Relaxed structures: CaCu4P2

In CaCu4P2, every Cu atom was replaced by Li, Ag or Au. Each began in the structure of CaCu4P2, and the atoms and the lattice relaxed within its symmetry.

CaCu4P2 (R-3m), relaxed in PBEsol (VASP):
{"group": "R-3m", "cell": {"a": 3.974, "c": 22.107}, "sites": [["Ca", "3a", 0, 0, 0], ["Cu", "6c", 0, 0, 0.1439], ["Cu", "6c", 0, 0, 0.4313], ["P", "6c", 0, 0, 0.2495]]}

CaCu4P2 (R-3m), relaxed in vdW-DF3-opt2 (Quantum ESPRESSO):
{"group": "R-3m", "cell": {"a": 3.997, "c": 22.116}, "sites": [["Ca", "3a", 0, 0, 0], ["Cu", "6c", 0, 0, 0.1448], ["Cu", "6c", 0, 0, 0.4306], ["P", "6c", 0, 0, 0.251]]}

CaLi4P2 (R-3m), relaxed in r2SCAN (VASP):
{"group": "R-3m", "cell": {"a": 4.211, "c": 22.544}, "sites": [["Ca", "3a", 0, 0, 0], ["Li", "6c", 0, 0, 0.137], ["Li", "6c", 0, 0, 0.4244], ["P", "6c", 0, 0, 0.2495]]}

CaAg4P2 (R-3m), unstable to distortion according to a learned potential, relaxed in PBEsol (VASP):
{"group": "R-3m", "cell": {"a": 4.384, "c": 22.754}, "sites": [["Ag", "6c", 0, 0, 0.1453], ["Ag", "6c", 0, 0, 0.4229], ["Ca", "3a", 0, 0, 0], ["P", "6c", 0, 0, 0.2591]]}

CaAu4P2 (R-3m), unstable to distortion according to a learned potential, relaxed in PBEsol (VASP):
{"group": "R-3m", "cell": {"a": 4.376, "c": 23.167}, "sites": [["Au", "6c", 0, 0, 0.147], ["Au", "6c", 0, 0, 0.4166], ["Ca", "3a", 0, 0, 0], ["P", "6c", 0, 0, 0.2572]]}

CaAu4P2 (R-3m), unstable to distortion according to a learned potential, relaxed in vdW-DF3-opt2 (Quantum ESPRESSO):
{"group": "R-3m", "cell": {"a": 4.434, "c": 23.092}, "sites": [["Au", "6c", 0, 0, 0.148], ["Au", "6c", 0, 0, 0.4159], ["Ca", "3a", 0, 0, 0], ["P", "6c", 0, 0, 0.2593]]}
